Relaxed structures: TiPd2

In TiPd2, one Pd atom in 18 was replaced by Ni or Au. All runs used one cell of 27 atoms, in which the atoms and the lattice relaxed.

Ni substituting for Pd in TiPd2 (I4/mmm), 1 in 18, relaxed in r2SCAN (VASP):
{"group": "I4mm", "cell": {"a": 9.729, "c": 8.629}, "sites": [["Ni", "2a", 0, 0, 0.0203], ["Pd", "2a", 0, 0, 0.3247], ["Pd", "8c", 0.1576, 0.1576, 0.8304], ["Pd", "8c", 0.1698, 0.1698, 0.511], ["Pd", "8d", 0, 0.327, 0.3205], ["Pd", "8d", 0, 0.3405, 0.0057], ["Ti", "2a", 0, 0, 0.6598], ["Ti", "8c", 0.1638, 0.1638, 0.1611], ["Ti", "8d", 0, 0.333, 0.6701]]}

Ni substituting for Pd in TiPd2 (I4/mmm), 1 in 18, relaxed in PBEsol (VASP):
{"group": "I4mm", "cell": {"a": 9.665, "c": 8.527}, "sites": [["Ni", "2a", 0, 0, 0.022], ["Pd", "2a", 0, 0, 0.3272], ["Pd", "8c", 0.1564, 0.1564, 0.8306], ["Pd", "8c", 0.171, 0.171, 0.5099], ["Pd", "8d", 0, 0.3268, 0.321], ["Pd", "8d", 0, 0.341, 0.005], ["Ti", "2a", 0, 0, 0.6566], ["Ti", "8c", 0.1638, 0.1638, 0.162], ["Ti", "8d", 0, 0.333, 0.67]]}

Ni substituting for Pd in TiPd2 (I4/mmm), 1 in 18, relaxed in optPBE-vdW (VASP):
{"group": "I4mm", "cell": {"a": 9.829, "c": 8.683}, "sites": [["Ni", "2a", 0, 0, 0.0217], ["Pd", "2a", 0, 0, 0.3256], ["Pd", "8c", 0.1572, 0.1572, 0.8303], ["Pd", "8c", 0.1704, 0.1704, 0.5112], ["Pd", "8d", 0, 0.3265, 0.3202], ["Pd", "8d", 0, 0.3411, 0.0055], ["Ti", "2a", 0, 0, 0.6583], ["Ti", "8c", 0.1637, 0.1637, 0.1612], ["Ti", "8d", 0, 0.3331, 0.6703]]}

Au substituting for Pd in TiPd2 (I4/mmm), 1 in 18, relaxed in r2SCAN (VASP):
{"group": "I4mm", "cell": {"a": 9.797, "c": 8.647}, "sites": [["Au", "2a", 0, 0, 0.0041], ["Pd", "2a", 0, 0, 0.3222], ["Pd", "8c", 0.1665, 0.1665, 0.5074], ["Pd", "8c", 0.1671, 0.1671, 0.8225], ["Pd", "8d", 0, 0.3311, 0.0111], ["Pd", "8d", 0, 0.3364, 0.3259], ["Ti", "2a", 0, 0, 0.6627], ["Ti", "8c", 0.169, 0.169, 0.1707], ["Ti", "8d", 0, 0.3337, 0.6652]]}

Au substituting for Pd in TiPd2 (I4/mmm), 1 in 18, relaxed in PBEsol (VASP):
{"group": "I4mm", "cell": {"a": 9.73, "c": 8.546}, "sites": [["Au", "2a", 0, 0, 0.0042], ["Pd", "2a", 0, 0, 0.3233], ["Pd", "8c", 0.1668, 0.1668, 0.5065], ["Pd", "8c", 0.1668, 0.1668, 0.8227], ["Pd", "8d", 0, 0.3304, 0.0108], ["Pd", "8d", 0, 0.3371, 0.3268], ["Ti", "2a", 0, 0, 0.6619], ["Ti", "8c", 0.169, 0.169, 0.171], ["Ti", "8d", 0, 0.3337, 0.665]]}

Au substituting for Pd in TiPd2 (I4/mmm), 1 in 18, relaxed in optPBE-vdW (VASP):
{"group": "I4mm", "cell": {"a": 9.897, "c": 8.701}, "sites": [["Au", "2a", 0, 0, 0.0045], ["Pd", "2a", 0, 0, 0.3228], ["Pd", "8c", 0.1669, 0.1669, 0.507], ["Pd", "8c", 0.1669, 0.1669, 0.8218], ["Pd", "8d", 0, 0.3302, 0.0116], ["Pd", "8d", 0, 0.3372, 0.3262], ["Ti", "2a", 0, 0, 0.6617], ["Ti", "8c", 0.1691, 0.1691, 0.1713], ["Ti", "8d", 0, 0.3338, 0.6649]]}
